Relaxed structures: Ta3V2Mo3

Films of Ta3V2Mo3 with (010) faces were cut to different thicknesses. Each has the bulk's composition, and bare surfaces. Indices refer to the conventional cell of the ordered crystal (Immm). The in-plane lattice was held at the bulk's, and all atoms relaxed.

Ta3V2Mo3 (Immm), relaxed in PBEsol:
{"group": "Immm", "cell": {"a": 3.157, "b": 4.495, "c": 17.536}, "sites": [["Mo", "2c", 0, 0, 0.5], ["Mo", "4j", 0, 0.5, 0.3679], ["Ta", "2a", 0, 0, 0], ["Ta", "4j", 0, 0.5, 0.1284], ["V", "4i", 0, 0, 0.2457]]}

The (010) surface of Ta3V2Mo3 (Immm), 4.5 Å film, relaxed in r2SCAN:
16
Lattice="17.6257 0 0 0 3.18 0 0 0 15.2479" pbc="T T F"
Ta 2.252 0 6.464
Ta 15.374 0 6.464
Mo 0 1.59 6.514
Mo 6.52 0 6.623
Mo 11.106 0 6.623
Ta 8.813 1.59 6.634
V 4.506 1.59 6.677
V 13.119 1.59 6.677
Ta 0 0 8.614
V 4.306 0 8.571
V 13.319 0 8.571
Mo 2.293 1.59 8.625
Mo 15.333 1.59 8.625
Mo 8.813 0 8.734
Ta 6.561 1.59 8.783
Ta 11.065 1.59 8.783

The (010) surface of Ta3V2Mo3 (Immm), 4.5 Å film, relaxed in PBEsol:
16
Lattice="17.5368 0 0 0 3.1567 0 0 0 15.2479" pbc="T T F"
Ta 2.241 0 6.47
Ta 15.296 0 6.47
Mo 0 1.578 6.532
Mo 6.487 0 6.644
Mo 11.05 0 6.644
Ta 8.768 1.578 6.634
V 4.482 1.578 6.686
V 13.055 1.578 6.686
Ta 0 0 8.614
V 4.286 0 8.562
V 13.25 0 8.562
Mo 2.281 1.578 8.604
Mo 15.256 1.578 8.604
Mo 8.768 0 8.716
Ta 6.527 1.578 8.778
Ta 11.009 1.578 8.778

The (010) surface of Ta3V2Mo3 (Immm), 6.7 Å film, relaxed in r2SCAN:
24
Lattice="17.6257 0 0 0 3.18 0 0 0 17.4958" pbc="T T F"
Ta 2.235 0 6.523
Mo 6.491 0 6.503
Mo 11.134 0 6.503
Ta 15.391 0 6.523
Mo 0 1.59 6.488
Ta 8.813 1.59 6.522
V 4.504 1.59 6.662
V 13.122 1.59 6.662
Ta 0 0 8.748
V 4.361 0 8.748
Mo 8.813 0 8.748
V 13.265 0 8.748
Mo 2.274 1.59 8.748
Ta 6.596 1.59 8.748
Ta 11.03 1.59 8.748
Mo 15.352 1.59 8.748
V 4.504 1.59 10.834
V 13.122 1.59 10.834
Ta 2.235 0 10.973
Mo 6.491 0 10.992
Mo 11.134 0 10.992
Ta 15.391 0 10.973
Mo 0 1.59 11.008
Ta 8.813 1.59 10.974

The (010) surface of Ta3V2Mo3 (Immm), 6.7 Å film, relaxed in PBEsol:
24
Lattice="17.5368 0 0 0 3.1567 0 0 0 17.4958" pbc="T T F"
Ta 2.23 0 6.535
Mo 6.46 0 6.527
Mo 11.077 0 6.527
Ta 15.307 0 6.535
Mo 0 1.578 6.519
Ta 8.768 1.578 6.533
V 4.474 1.578 6.674
V 13.063 1.578 6.674
Ta 0 0 8.748
V 4.342 0 8.748
Mo 8.768 0 8.748
V 13.195 0 8.748
Mo 2.268 1.578 8.748
Ta 6.56 1.578 8.748
Ta 10.977 1.578 8.748
Mo 15.268 1.578 8.748
V 4.474 1.578 10.822
V 13.063 1.578 10.822
Ta 2.23 0 10.961
Mo 6.46 0 10.969
Mo 11.077 0 10.969
Ta 15.307 0 10.961
Mo 0 1.578 10.977
Ta 8.768 1.578 10.963

The (010) surface of Ta3V2Mo3 (Immm), 9.0 Å film, relaxed in r2SCAN:
32
Lattice="17.6257 0 0 0 3.18 0 0 0 19.7438" pbc="T T F"
Ta 2.252 0 6.522
Mo 6.478 0 6.547
Mo 11.148 0 6.547
Ta 15.374 0 6.522
Mo 0 1.59 6.486
Ta 8.813 1.59 6.585
V 4.519 1.59 6.661
V 13.107 1.59 6.661
Ta 0 0 8.701
V 4.355 0 8.748
V 13.27 0 8.748
Mo 2.299 1.59 8.707
Mo 15.327 1.59 8.707
Mo 8.813 0 8.75
Ta 6.573 1.59 8.774
Ta 11.053 1.59 8.774
Ta 2.24 0 10.97
Mo 6.514 0 11.036
Mo 11.112 0 11.036
Ta 15.386 0 10.97
Mo 0 1.59 10.994
V 4.457 1.59 10.995
Ta 8.813 1.59 11.043
V 13.168 1.59 10.995
V 4.294 0 13.082
V 13.332 0 13.082
Ta 0 0 13.158
Mo 2.335 1.59 13.197
Ta 6.561 1.59 13.221
Ta 11.065 1.59 13.221
Mo 15.291 1.59 13.197
Mo 8.813 0 13.258

The (010) surface of Ta3V2Mo3 (Immm), 9.0 Å film, relaxed in PBEsol:
32
Lattice="17.5368 0 0 0 3.1567 0 0 0 19.7438" pbc="T T F"
Ta 2.245 0 6.538
Ta 15.291 0 6.538
Mo 0 1.578 6.521
Mo 6.451 0 6.578
Mo 11.086 0 6.578
Ta 8.768 1.578 6.597
V 4.487 1.578 6.684
V 13.05 1.578 6.684
Ta 0 0 8.708
Mo 2.287 1.578 8.713
Mo 15.25 1.578 8.713
V 4.339 0 8.754
Mo 8.768 0 8.755
V 13.198 0 8.754
Ta 6.538 1.578 8.781
Ta 10.998 1.578 8.781
Ta 2.23 0 10.962
Mo 6.481 0 11.031
Mo 11.055 0 11.031
Ta 15.307 0 10.962
Mo 0 1.578 10.989
V 4.43 1.578 10.99
Ta 8.768 1.578 11.036
V 13.107 1.578 10.99
Ta 0 0 13.147
V 4.282 0 13.06
V 13.255 0 13.06
Mo 8.768 0 13.223
Mo 2.318 1.578 13.166
Ta 6.523 1.578 13.206
Ta 11.014 1.578 13.206
Mo 15.219 1.578 13.166

The (010) surface of Ta3V2Mo3 (Immm), 11.2 Å film, relaxed in r2SCAN:
40
Lattice="17.6257 0 0 0 3.18 0 0 0 21.9917" pbc="T T F"
Ta 2.237 0 6.52
Mo 6.465 0 6.523
Mo 11.161 0 6.523
Ta 15.388 0 6.52
Mo 0 1.59 6.494
V 4.501 1.59 6.632
Ta 8.813 1.59 6.553
V 13.124 1.59 6.632
Ta 0 0 8.731
V 4.338 0 8.742
Mo 8.813 0 8.715
V 13.287 0 8.742
Mo 2.297 1.59 8.726
Mo 15.329 1.59 8.726
Ta 6.564 1.59 8.752
Ta 11.062 1.59 8.752
Ta 2.244 0 10.996
Mo 6.498 0 10.996
Mo 11.128 0 10.996
Ta 15.381 0 10.996
Mo 0 1.59 10.996
V 4.48 1.59 10.996
Ta 8.813 1.59 10.996
V 13.146 1.59 10.996
V 4.338 0 13.25
V 13.287 0 13.25
Ta 6.564 1.59 13.24
Ta 11.062 1.59 13.24
Ta 0 0 13.261
Mo 8.813 0 13.276
Mo 2.297 1.59 13.266
Mo 15.329 1.59 13.266
V 4.501 1.59 15.359
Ta 8.813 1.59 15.439
V 13.124 1.59 15.359
Ta 2.237 0 15.472
Mo 6.465 0 15.469
Mo 11.161 0 15.469
Ta 15.388 0 15.472
Mo 0 1.59 15.498

The (010) surface of Ta3V2Mo3 (Immm), 11.2 Å film, relaxed in PBEsol:
40
Lattice="17.5368 0 0 0 3.1567 0 0 0 21.9917" pbc="T T F"
Ta 2.233 0 6.545
Ta 15.303 0 6.545
Mo 0 1.578 6.537
Mo 6.44 0 6.559
Mo 11.097 0 6.559
Ta 8.768 1.578 6.568
V 4.47 1.578 6.664
V 13.067 1.578 6.664
Ta 0 0 8.746
Mo 8.768 0 8.728
Mo 2.285 1.578 8.74
Mo 15.252 1.578 8.74
V 4.324 0 8.756
V 13.213 0 8.756
Ta 6.532 1.578 8.766
Ta 11.005 1.578 8.766
Ta 2.24 0 10.996
Mo 6.469 0 10.996
Mo 11.068 0 10.996
Ta 15.296 0 10.996
Mo 0 1.578 10.996
V 4.449 1.578 10.996
Ta 8.768 1.578 10.996
V 13.088 1.578 10.996
Ta 0 0 13.246
V 4.324 0 13.236
V 13.213 0 13.236
Ta 6.532 1.578 13.226
Ta 11.005 1.578 13.226
Mo 8.768 0 13.264
Mo 2.285 1.578 13.251
Mo 15.252 1.578 13.251
V 4.47 1.578 15.327
V 13.067 1.578 15.327
Ta 2.233 0 15.446
Mo 6.44 0 15.433
Mo 11.097 0 15.433
Ta 15.303 0 15.446
Ta 8.768 1.578 15.424
Mo 0 1.578 15.455
